Relaxed structures: Ga2Al6As5Sb3

One point defect at a time was put into Ga2Al6As5Sb3: As vacancy (site 3 of 5); Sb vacancy (site 1 of 3); Sb vacancy (site 2 of 3). The perfect cell has 48 atoms. Its lattice was held, and the atoms relaxed.

Ga2Al6As5Sb3 (Cm), relaxed in r2SCAN (VASP):
{"group": "Cm", "cell": {"a": 7.176, "b": 4.143, "c": 27.238, "beta": 95.04}, "sites": [["Al", "2a", 0.0003, 0.5, 0.5006], ["Al", "2a", 0.1272, 0, 0.3816], ["Al", "2a", 0.2517, 0, 0.7551], ["Al", "2a", 0.3732, 0.5, 0.6193], ["Al", "2a", 0.3763, 0, 0.1288], ["Al", "2a", 0.4976, 0.5, 0.993], ["As", "2a", 0.0943, 0.5, 0.7829], ["As", "2a", 0.2188, 0.5, 0.1565], ["As", "2a", 0.343, 0.5, 0.5287], ["As", "2a", 0.4674, 0.5, 0.9025], ["As", "2a", 0.47, 0, 0.4097], ["Ga", "2a", 0.1244, 0.5, 0.8738], ["Ga", "2a", 0.2489, 0.5, 0.247], ["Sb", "2a", 0.0944, 0, 0.2833], ["Sb", "2a", 0.219, 0, 0.6569], ["Sb", "2a", 0.3435, 0, 0.0305]]}

Ga2Al6As5Sb3 (started in Cm), relaxed in PBEsol (VASP) (doubtful: it relaxed to a cell whose proportions differ from the given one's by over 8%):
{"group": "R3m", "cell": {"a": 4.14, "c": 81.312}, "sites": [["Al", "3a", 0, 0, 0.0023], ["Al", "3a", 0, 0, 0.1269], ["Al", "3a", 0, 0, 0.4998], ["Al", "3a", 0, 0, 0.6237], ["Al", "3a", 0, 0, 0.7483], ["Al", "3a", 0, 0, 0.8728], ["As", "3a", 0, 0, 0.0325], ["As", "3a", 0, 0, 0.1571], ["As", "3a", 0, 0, 0.2811], ["As", "3a", 0, 0, 0.4056], ["As", "3a", 0, 0, 0.5301], ["Ga", "3a", 0, 0, 0.251], ["Ga", "3a", 0, 0, 0.3753], ["Sb", "3a", 0, 0, 0.6564], ["Sb", "3a", 0, 0, 0.781], ["Sb", "3a", 0, 0, 0.9056]]}

A neutral As vacancy (site 3 of 5) in Ga2Al6As5Sb3 (Cm), 48-atom cell, relaxed in r2SCAN (VASP):
47
Lattice="-6.2148 3.5881 0 6.2148 3.5881 0 -2.0716 -1.196 -27.1328" pbc="T T T"
Sb -2.078 1.2 -26.308
Sb -4.143 4.777 -26.308
Sb 0.002 4.786 -26.308
Al -2.073 1.202 -23.61
Al -4.139 4.78 -23.61
Al -0.001 4.784 -23.61
As 0 0.001 -22.835
As -2.069 3.589 -22.809
As 2.073 3.587 -22.835
Ga 0.002 0.002 -20.358
Ga 2.074 3.589 -20.358
Ga -2.068 3.59 -20.319
Sb -4.152 2.387 -19.322
Sb 0.015 2.386 -19.321
Sb 4.146 2.408 -19.321
Al -4.149 2.389 -16.611
Al 0.017 2.386 -16.611
Al 4.147 2.41 -16.611
As -2.066 1.24 -15.819
As -4.102 4.767 -15.819
As -0.031 4.766 -15.827
Al -2.06 1.282 -13.309
Al -0.06 4.749 -13.322
Al -4.063 4.752 -13.309
As -6.205 3.588 -12.712
As 2.077 3.596 -12.712
Al -2.075 3.586 -11.36
Al -6.217 3.586 -10.28
Al 2.068 3.587 -10.28
Sb -3.954 2.501 -9.495
Sb -0.21 2.5 -9.508
Sb -2.083 5.745 -9.508
Al -4.099 2.417 -6.789
Al -0.055 2.419 -6.798
Al -2.076 5.919 -6.798
As -2.075 1.159 -6.004
As 2.038 1.211 -6.004
As 0.024 4.798 -6.002
Ga -2.073 1.178 -3.514
Ga 2.055 1.203 -3.514
Ga 0.007 4.788 -3.512
As -0.002 -0.002 -2.692
As -2.077 3.585 -2.727
As 2.069 3.587 -2.692
Al -0.001 0 -0.216
Al -2.074 3.587 -0.243
Al 2.071 3.587 -0.216

A neutral As vacancy (site 3 of 5) in Ga2Al6As5Sb3 (Cm), 48-atom cell, relaxed in PBEsol (VASP) (doubtful: it relaxed to a cell whose proportions differ from the given one's by over 8%):
47
Lattice="-6.2102 3.5855 0 6.2102 3.5855 0 -2.0701 -1.1952 -27.1039" pbc="T T T"
Sb -2.077 1.2 -26.276
Sb -4.139 4.772 -26.276
Sb 0.004 4.783 -26.277
Al -2.072 1.201 -23.582
Al -4.136 4.776 -23.582
Al -0.001 4.78 -23.582
As -0.001 0.001 -22.802
As -2.068 3.587 -22.775
As 2.071 3.584 -22.802
Ga 0 0.001 -20.328
Ga -2.068 3.587 -20.288
Ga 2.071 3.585 -20.328
Sb -4.152 2.383 -19.288
Sb 0.014 2.383 -19.285
Sb 4.141 2.406 -19.285
Al -4.151 2.384 -16.576
Al 0.016 2.383 -16.575
Al 4.141 2.408 -16.575
As -2.068 1.238 -15.785
As -4.102 4.761 -15.785
As -0.035 4.761 -15.789
Al -2.066 1.31 -13.268
Al -4.038 4.727 -13.268
Al -0.094 4.726 -13.273
As -6.206 3.586 -12.698
As 2.072 3.589 -12.698
Al -2.072 3.584 -11.436
Al -0.001 -0.001 -10.263
Al 2.068 3.585 -10.263
Sb -3.91 2.523 -9.51
Sb -0.236 2.523 -9.513
Sb -2.073 5.705 -9.513
Al -4.087 2.421 -6.804
Al -0.058 2.422 -6.806
Al -2.072 5.91 -6.806
As -2.072 1.155 -6.008
As 2.034 1.214 -6.008
As 0.032 4.799 -6.006
Ga -2.071 1.178 -3.521
Ga 2.055 1.203 -3.521
Ga 0.013 4.788 -3.519
As -0.001 0 -2.7
As -2.072 3.584 -2.743
As 2.07 3.584 -2.7
Al -2.072 3.584 -0.254
Al -0.001 0.001 -0.222
Al 2.071 3.584 -0.222

A neutral Sb vacancy (site 1 of 3) in Ga2Al6As5Sb3 (Cm), 48-atom cell, spin-polarized, relaxed in r2SCAN (VASP):
47
Lattice="-6.2148 3.5881 0 6.2148 3.5881 0 -2.0716 -1.196 -27.1328" pbc="T T T"
Sb 2.073 1.201 -26.427
Sb 0.004 4.783 -26.427
Al 2.067 1.194 -23.772
Al -0.004 4.781 -23.772
Al -2.08 1.191 -23.617
As -6.212 3.581 -22.976
As -2.076 3.594 -22.976
As 2.057 3.579 -22.972
Ga -0.007 0.002 -20.497
Ga -2.073 3.581 -20.497
Ga 2.073 3.589 -20.493
Sb -4.144 2.391 -19.5
Sb -0.004 2.39 -19.497
Sb 4.142 2.392 -19.5
Al -4.145 2.392 -16.812
Al 0 2.392 -16.81
Al -2.072 5.979 -16.812
As -2.073 1.195 -16.04
As 2.072 1.196 -16.04
As 0 4.784 -16.04
Al -2.072 1.196 -13.557
Al 2.072 1.196 -13.557
Al 0 4.785 -13.557
As 0 0.001 -12.787
As -2.071 3.588 -12.787
As 2.07 3.587 -12.787
Al 0.001 0.003 -10.31
Al -2.068 3.587 -10.31
Al 2.069 3.587 -10.31
Sb -4.142 2.392 -9.288
Sb 0.001 2.392 -9.271
Sb 4.144 2.393 -9.288
Al -4.141 2.393 -6.605
Al 0.002 2.393 -6.58
Al 4.145 2.393 -6.605
As -2.08 1.191 -5.836
As -4.13 4.779 -5.835
As 0.002 4.798 -5.835
Ga -2.058 1.204 -3.35
Ga 2.064 1.203 -3.35
Ga 0.002 4.774 -3.35
As 2.049 3.575 -2.551
As 0.003 0.033 -2.545
As -2.042 3.574 -2.545
Al 0.007 0.479 -0.084
Al 1.659 3.35 -0.094
Al -1.653 3.354 -0.084

A neutral Sb vacancy (site 1 of 3) in Ga2Al6As5Sb3 (Cm), 48-atom cell, spin-polarized, relaxed in PBEsol (VASP) (doubtful: it relaxed to a cell whose proportions differ from the given one's by over 8%):
47
Lattice="-6.2102 3.5855 0 6.2102 3.5855 0 -2.0701 -1.1952 -27.1039" pbc="T T T"
Sb 2.073 1.197 -26.419
Sb 0.003 4.782 -26.419
Al 2.066 1.193 -23.769
Al -0.004 4.778 -23.769
Al -2.076 1.191 -23.671
As -6.211 3.581 -22.977
As -2.074 3.587 -22.977
As 2.06 3.58 -22.973
Ga -0.017 0.006 -20.499
Ga -2.073 3.568 -20.499
Ga 2.08 3.591 -20.496
Sb -4.148 2.392 -19.502
Sb 0 2.39 -19.501
Sb -2.073 5.968 -19.502
Al -4.144 2.391 -16.815
Al 0.001 2.391 -16.813
Al -2.071 5.972 -16.815
As -2.072 1.194 -16.04
As 2.069 1.194 -16.035
As -0.001 4.78 -16.035
Al -2.072 1.194 -13.55
Al -4.14 4.78 -13.547
Al -0.001 4.781 -13.547
As -0.001 0.001 -12.774
As -2.069 3.584 -12.774
As 2.068 3.584 -12.774
Al 0 0.005 -10.292
Al -2.065 3.583 -10.292
Al 2.066 3.583 -10.292
Sb -4.14 2.391 -9.264
Sb 4.14 2.39 -9.264
Sb 0 2.391 -9.239
Al -4.138 2.392 -6.582
Al 4.143 2.392 -6.582
Al 0.004 2.392 -6.547
As -2.08 1.19 -5.803
As -4.124 4.774 -5.802
As 0.003 4.798 -5.802
Ga -2.053 1.205 -3.315
Ga 2.062 1.204 -3.314
Ga 0.004 4.77 -3.314
As 0.004 0.036 -2.512
As -2.037 3.571 -2.512
As 2.046 3.572 -2.516
Al 1.629 3.331 -0.055
Al 0.003 0.517 -0.048
Al -1.62 3.33 -0.048

A neutral Sb vacancy (site 2 of 3) in Ga2Al6As5Sb3 (Cm), 48-atom cell, spin-polarized, relaxed in r2SCAN (VASP):
47
Lattice="-6.2148 3.5881 0 6.2148 3.5881 0 -2.0716 -1.196 -27.1328" pbc="T T T"
Sb 2.06 1.189 -26.277
Sb -2.071 1.21 -26.245
Sb 0.012 4.778 -26.245
Al 2.063 1.191 -23.589
Al -2.073 1.197 -23.545
Al 0.001 4.783 -23.545
As -0.023 -0.014 -22.794
As -2.086 3.629 -22.804
As 2.1 3.556 -22.804
Ga -0.377 -0.218 -20.277
Ga 2.485 3.191 -20.31
Ga -2.209 4.145 -20.31
Sb -4.122 2.292 -19.594
Sb -0.076 2.461 -19.594
Al -4.132 2.384 -16.956
Al -0.001 2.406 -16.956
Al 4.157 2.4 -16.573
As -2.062 1.219 -16.088
As 2.063 1.191 -16.121
As 0.025 4.781 -16.088
Al -2.065 1.194 -13.602
Al 2.08 1.201 -13.622
Al 0.001 4.791 -13.602
As 0.011 0.006 -12.837
As -2.069 3.59 -12.841
As 2.074 3.589 -12.841
Al 0.01 0.006 -10.36
Al -2.069 3.588 -10.364
Al 2.073 3.59 -10.364
Sb -4.138 2.392 -9.335
Sb 0.003 2.396 -9.335
Sb 4.148 2.395 -9.346
Al -4.138 2.393 -6.651
Al 0.003 2.396 -6.651
Al 4.147 2.394 -6.658
As -2.066 1.196 -5.894
As 2.075 1.198 -5.896
As 0.003 4.789 -5.894
Ga -2.066 1.195 -3.409
Ga 2.075 1.198 -3.412
Ga 0.002 4.79 -3.409
As 0.006 0.003 -2.613
As -2.069 3.587 -2.634
As 2.072 3.591 -2.634
Al -2.065 3.585 -0.168
Al 2.072 3.595 -0.168
Al 0.012 0.007 -0.135

A neutral Sb vacancy (site 2 of 3) in Ga2Al6As5Sb3 (Cm), 48-atom cell, spin-polarized, relaxed in PBEsol (VASP) (doubtful: it relaxed to a cell whose proportions differ from the given one's by over 8%):
47
Lattice="-6.2102 3.5855 0 6.2102 3.5855 0 -2.0701 -1.1952 -27.1039" pbc="T T T"
Sb -2.072 1.211 -26.17
Sb 2.052 1.185 -26.183
Sb 0.012 4.771 -26.17
Al -2.072 1.202 -23.453
Al 2.06 1.189 -23.469
Al 0.005 4.775 -23.453
As -0.035 -0.02 -22.695
As -2.076 3.627 -22.7
As 2.103 3.559 -22.7
Ga -0.448 -0.259 -20.159
Ga 2.557 3.252 -20.176
Ga -2.116 4.174 -20.176
Sb -4.125 2.349 -19.595
Sb -0.029 2.424 -19.595
Al -4.135 2.387 -16.959
Al 0 2.396 -16.959
Al 4.148 2.395 -16.753
As -2.065 1.205 -16.125
As 2.067 1.193 -16.141
As 0.011 4.78 -16.125
Al -2.067 1.177 -13.638
Al 2.088 1.205 -13.648
Al -0.014 4.792 -13.638
As 0.014 0.008 -12.862
As -2.069 3.576 -12.865
As 2.062 3.591 -12.865
Al 0.008 0.005 -10.384
Al -2.07 3.58 -10.388
Al 2.065 3.588 -10.388
Sb 4.141 2.391 -9.361
Sb -4.138 2.389 -9.342
Sb 0 2.393 -9.342
Al -4.138 2.39 -6.665
Al 0.001 2.392 -6.665
Al 4.14 2.39 -6.676
As -2.068 1.193 -5.895
As 2.07 1.195 -5.895
As -0.001 4.784 -5.895
Ga -2.066 1.191 -3.414
Ga 2.068 1.194 -3.414
Ga -0.002 4.786 -3.414
As 0.001 0.001 -2.605
As -2.071 3.583 -2.634
As 2.068 3.586 -2.634
Al -2.071 3.581 -0.166
Al 2.066 3.587 -0.166
Al 0.002 0.001 -0.124
